Relaxed structures: NiBi2F8

One point defect at a time was put into a sheet of NiBi2F8: F vacancy (next to 1 Ni); F vacancy (next to 2 Ni); Bi vacancy. The perfect cell has 33 atoms. Its lattice was held, and the atoms relaxed.

A neutral F vacancy (next to 1 Ni) in a sheet of NiBi2F8, 33-atom cell, spin-polarized, relaxed in r2SCAN:
32
Lattice="1.8987 -10.3025 0 8.5428 6.9006 0 0 0 15.4592" pbc="T T F"
F 4.227 -6.345 6.336
F 3.586 -2.867 6.336
F 3.007 0.554 6.282
F 8.69 -3.725 6.725
F 8.169 -0.29 6.7
F 7.529 3.183 6.7
F 2.47 -8.449 6.833
F 6.015 -4.218 6.816
F 1.194 -1.528 6.833
F 5.379 -0.78 6.792
F 4.747 2.646 6.792
F 1.818 -4.991 6.852
Bi 4.576 -8.041 7.694
Bi 3.948 -4.599 7.74
Bi 3.308 -1.158 7.694
Ni 0.13 0.024 7.662
Ni 9.804 0.035 7.706
Ni 9.172 3.463 7.706
Bi 7.167 -2.244 7.778
Bi 6.483 1.195 7.775
Bi 5.896 4.651 7.778
F 9.289 -1.827 8.562
F 8.636 1.592 8.568
F 8.028 5.019 8.562
F 2.883 -6.582 8.736
F 5.614 -6.101 8.706
F 2.246 -3.126 8.736
F 4.969 -2.601 8.706
F 4.404 0.812 8.731
F 7.472 -3.949 9.187
F 6.868 -0.488 9.166
F 6.242 2.905 9.166

A neutral F vacancy (next to 1 Ni) in a sheet of NiBi2F8, 33-atom cell, spin-polarized, relaxed in PBEsol:
32
Lattice="1.8779 -10.1892 0 8.5605 6.8453 0 0 0 15.4592" pbc="T T F"
F 3.06 0.564 6.211
F 4.235 -6.275 6.254
F 3.598 -2.816 6.254
F 8.634 -3.676 6.678
F 8.163 -0.28 6.741
F 7.527 3.172 6.741
F 6.019 -4.158 6.82
F 5.421 -0.775 6.752
F 4.789 2.657 6.752
F 2.491 -8.448 6.897
F 1.812 -4.934 6.85
F 1.193 -1.408 6.897
Bi 4.629 -7.911 7.623
Bi 3.382 -1.147 7.623
Ni 1.259 -6.824 7.73
Bi 3.882 -4.552 7.709
Ni 0.621 -3.365 7.73
Ni 0.006 0.001 7.674
Bi 7.147 -2.217 7.798
Bi 6.56 1.209 7.823
Bi 5.887 4.619 7.798
F 9.283 -1.882 8.582
F 8.651 1.594 8.595
F 8.002 5.068 8.582
F 2.909 -6.508 8.718
F 5.577 -6.045 8.696
F 2.276 -3.071 8.718
F 4.933 -2.553 8.696
F 4.357 0.803 8.719
F 7.413 -3.901 9.239
F 6.856 -0.476 9.225
F 6.235 2.889 9.225

A neutral F vacancy (next to 1 Ni) in a sheet of NiBi2F8, 33-atom cell, spin-polarized, relaxed in r2SCAN+rVV10:
32
Lattice="1.8901 -10.2559 0 8.5141 6.8713 0 0 0 15.4592" pbc="T T F"
F 4.209 -6.317 6.349
F 3.57 -2.853 6.349
F 2.991 0.551 6.289
F 8.668 -3.705 6.714
F 8.143 -0.286 6.688
F 7.506 3.17 6.688
F 2.455 -8.405 6.828
F 5.989 -4.198 6.812
F 1.188 -1.528 6.828
F 5.353 -0.777 6.791
F 4.725 2.634 6.791
F 1.812 -4.968 6.852
Bi 4.552 -8.009 7.709
Bi 3.288 -1.15 7.709
Ni 0.131 0.024 7.661
Ni 9.77 0.036 7.704
Ni 9.141 3.449 7.704
Bi 3.934 -4.577 7.755
Bi 7.14 -2.231 7.766
Bi 6.461 1.191 7.761
Bi 5.875 4.63 7.766
F 9.26 -1.819 8.56
F 8.608 1.586 8.566
F 8.003 5.001 8.56
F 2.868 -6.553 8.749
F 5.6 -6.074 8.713
F 2.234 -3.111 8.749
F 4.957 -2.585 8.713
F 4.395 0.81 8.736
F 7.446 -3.93 9.179
F 6.849 -0.485 9.158
F 6.226 2.895 9.158

A neutral F vacancy (next to 1 Ni) in a sheet of NiBi2F8, 33-atom cell, spin-polarized, relaxed in HSE06:
32
Lattice="1.9045 -10.3338 0 8.599 6.9272 0 0 0 15.4592" pbc="T T F"
F 4.287 -6.383 6.297
F 3.634 -2.842 6.297
F 3.016 0.556 6.296
F 8.191 -0.287 6.725
F 7.551 3.188 6.725
F 1.82 -5.007 6.829
F 6.066 -4.224 6.827
F 8.697 -3.74 6.759
F 5.405 -0.776 6.806
F 4.773 2.652 6.806
F 2.498 -8.445 6.854
F 1.227 -1.553 6.854
Ni 0.184 0.034 7.626
Bi 4.626 -8.031 7.665
Bi 3.989 -4.607 7.689
Bi 3.364 -1.181 7.665
Ni 9.86 0.059 7.7
Ni 9.233 3.46 7.7
Bi 7.239 -2.245 7.809
Bi 6.507 1.199 7.821
Bi 5.963 4.678 7.809
F 9.306 -1.777 8.569
F 8.673 1.598 8.564
F 8.061 4.978 8.569
F 2.911 -6.564 8.7
F 5.609 -6.1 8.685
F 2.284 -3.163 8.7
F 4.97 -2.635 8.685
F 4.398 0.811 8.732
F 7.534 -3.954 9.207
F 6.874 -0.483 9.192
F 6.25 2.902 9.192

A neutral F vacancy (next to 2 Ni) in a sheet of NiBi2F8, 33-atom cell, spin-polarized, relaxed in r2SCAN:
32
Lattice="1.8987 -10.3025 0 8.5428 6.9006 0 0 0 15.4592" pbc="T T F"
F 4.257 -6.317 6.225
F 3.482 -2.742 6.404
F 2.908 0.369 6.404
F 6.029 -4.12 6.724
F 8.757 -3.505 6.652
F 4.797 2.565 6.724
F 7.565 2.962 6.652
F 8.096 -0.283 6.792
F 2.395 -8.336 6.869
F 1.798 -5.094 6.869
F 5.365 -0.787 6.945
Bi 5.888 4.636 7.513
Bi 4.573 -8.035 7.633
Bi 3.939 -4.599 7.633
Ni 1.885 -10.201 7.664
Ni 0.657 -3.534 7.664
Ni 9.799 0.03 7.794
Bi 7.176 -2.229 7.889
Bi 6.543 1.206 7.889
Bi 3.416 -1.146 7.967
F 8.155 5.054 8.153
F 5.719 -6.048 8.516
F 2.977 -6.553 8.738
F 2.244 -3.164 8.721
F 9.2 -1.696 8.721
F 1.601 0.322 8.721
F 8.624 1.43 8.721
F 4.995 -2.704 8.807
F 4.336 0.873 8.807
F 7.618 -4.121 9.06
F 6.282 3.132 9.06
F 6.737 -0.534 9.3

A neutral F vacancy (next to 2 Ni) in a sheet of NiBi2F8, 33-atom cell, spin-polarized, relaxed in PBEsol:
32
Lattice="1.8779 -10.1892 0 8.5605 6.8453 0 0 0 15.4592" pbc="T T F"
F 4.268 -6.237 6.141
F 3.457 -2.624 6.407
F 2.92 0.287 6.407
F 6.045 -4.01 6.724
F 8.665 -3.352 6.653
F 4.844 2.505 6.724
F 7.527 2.824 6.653
F 2.359 -8.232 6.834
F 1.773 -5.054 6.834
F 8.036 -0.275 6.899
F 5.403 -0.76 7.072
Bi 5.864 4.592 7.403
Bi 4.534 -7.957 7.574
Bi 3.904 -4.535 7.574
Ni 10.342 -3.181 7.677
Ni 9.154 3.262 7.677
F 8.364 5.053 7.702
Ni 9.807 0.052 7.804
Bi 7.173 -2.197 8.021
Bi 3.413 -1.127 8.045
Bi 6.545 1.214 8.021
F 5.705 -5.972 8.438
F 3.009 -6.469 8.705
F 2.21 -3.142 8.692
F 1.571 0.327 8.692
F 9.261 -1.668 8.758
F 8.683 1.463 8.758
F 4.944 -2.728 8.875
F 4.273 0.915 8.875
F 7.71 -4.167 9.056
F 6.343 3.246 9.056
F 6.755 -0.511 9.473

A neutral F vacancy (next to 2 Ni) in a sheet of NiBi2F8, 33-atom cell, spin-polarized, relaxed in r2SCAN+rVV10:
32
Lattice="1.8901 -10.2559 0 8.5141 6.8713 0 0 0 15.4592" pbc="T T F"
F 4.239 -6.288 6.228
F 3.456 -2.726 6.417
F 2.887 0.361 6.417
F 8.734 -3.493 6.643
F 7.545 2.958 6.643
F 6.004 -4.098 6.714
F 4.779 2.55 6.714
F 8.071 -0.28 6.78
F 2.386 -8.301 6.867
F 1.79 -5.068 6.867
F 5.335 -0.784 6.947
Bi 5.874 4.617 7.495
Bi 4.556 -7.997 7.641
Bi 3.926 -4.579 7.641
Ni 1.883 -10.155 7.667
Ni 0.659 -3.515 7.667
Ni 9.763 0.032 7.792
Bi 7.146 -2.218 7.876
Bi 6.516 1.201 7.876
Bi 3.39 -1.143 7.986
F 8.131 5.033 8.163
F 5.703 -6.018 8.513
F 2.962 -6.524 8.745
F 2.235 -3.16 8.744
F 9.169 -1.69 8.716
F 1.592 0.33 8.744
F 8.594 1.429 8.716
F 4.986 -2.696 8.811
F 4.327 0.878 8.811
F 7.595 -4.103 9.047
F 6.263 3.122 9.047
F 6.714 -0.53 9.292

A neutral Bi vacancy in a sheet of NiBi2F8, 33-atom cell, spin-polarized, relaxed in r2SCAN:
32
Lattice="1.8987 -10.3025 0 8.5428 6.9006 0 0 0 15.4592" pbc="T T F"
F 3.682 -3.124 5.945
F 2.551 0.825 6.158
F 4.157 -6.031 6.262
F 6.036 -4.168 6.529
F 1.727 -4.841 6.634
F 8.893 -3.991 6.559
F 0.935 -1.808 6.718
F 5.712 -0.512 6.977
F 4.869 2.311 7.01
F 7.492 2.961 6.97
F 2.39 -7.844 7.105
F 8.277 -0.146 7.176
Bi 4.062 -4.369 7.424
Ni 8.556 6.483 7.641
Ni 0.687 -3.44 7.672
Bi 7.302 -2.266 7.678
Bi 5.789 4.497 7.673
Ni 1.391 -6.369 7.795
Bi 2.588 1.953 7.793
Bi 6.251 1.023 8.31
F 2.51 -3.255 8.414
F 5.452 -5.673 8.462
F 5.052 -2.956 8.532
F 9.371 -2.399 8.478
F 1.487 0.251 8.625
F 7.986 4.869 8.637
F 3.024 -5.784 8.676
F 8.954 1.88 8.793
F 7.482 -4.063 8.99
F 4.239 0.749 8.995
F 5.847 3.207 9.35
F 6.913 -0.997 9.359

A neutral Bi vacancy in a sheet of NiBi2F8, 33-atom cell, spin-polarized, relaxed in PBEsol:
32
Lattice="1.8779 -10.1892 0 8.5605 6.8453 0 0 0 15.4592" pbc="T T F"
F 3.705 -3.1 5.94
F 2.637 0.862 6.001
F 4.212 -6.009 6.278
F 1.669 -4.793 6.615
F 6.085 -4.119 6.625
F 8.846 -3.923 6.651
F 0.907 -1.759 6.723
F 5.723 -0.604 6.934
F 4.873 2.422 6.929
F 7.492 3.021 6.945
F 2.328 -7.796 6.969
F 8.272 -0.169 7.086
Bi 4.057 -4.318 7.47
Bi 2.598 1.988 7.646
Ni 1.353 -6.341 7.709
Ni 0.672 -3.398 7.676
Ni 8.562 6.455 7.688
Bi 7.27 -2.242 7.785
Bi 5.794 4.476 7.801
Bi 6.265 1.037 8.197
F 2.438 -3.216 8.453
F 2.943 -5.829 8.633
F 5.43 -5.652 8.56
F 5.047 -2.883 8.609
F 9.393 -2.324 8.55
F 1.522 0.273 8.562
F 8.914 1.818 8.734
F 8.069 4.838 8.699
F 4.244 0.796 8.873
F 7.478 -3.992 9.171
F 6.905 -0.835 9.405
F 5.933 3.085 9.421

A neutral Bi vacancy in a sheet of NiBi2F8, 33-atom cell, spin-polarized, relaxed in r2SCAN+rVV10:
32
Lattice="1.8901 -10.2559 0 8.5141 6.8713 0 0 0 15.4592" pbc="T T F"
F 3.666 -3.099 5.965
F 2.541 0.794 6.19
F 4.152 -6.02 6.281
F 6.011 -4.156 6.526
F 1.739 -4.821 6.646
F 8.869 -3.964 6.551
F 0.945 -1.793 6.731
F 5.68 -0.508 6.967
F 4.841 2.305 6.998
F 7.47 2.946 6.958
F 2.379 -7.825 7.091
F 8.242 -0.135 7.145
Bi 4.039 -4.354 7.436
Ni 8.532 6.471 7.643
Ni 0.685 -3.423 7.68
Bi 7.265 -2.251 7.653
Bi 5.768 4.484 7.657
Ni 1.383 -6.358 7.796
Bi 2.583 1.948 7.808
Bi 6.24 1.026 8.297
F 2.499 -3.243 8.44
F 5.433 -5.639 8.476
F 5.038 -2.932 8.524
F 9.331 -2.365 8.469
F 7.955 4.851 8.633
F 3.009 -5.778 8.686
F 1.474 0.256 8.653
F 8.916 1.864 8.792
F 7.458 -4.036 8.976
F 4.228 0.743 8.991
F 6.895 -0.986 9.342
F 5.823 3.196 9.338
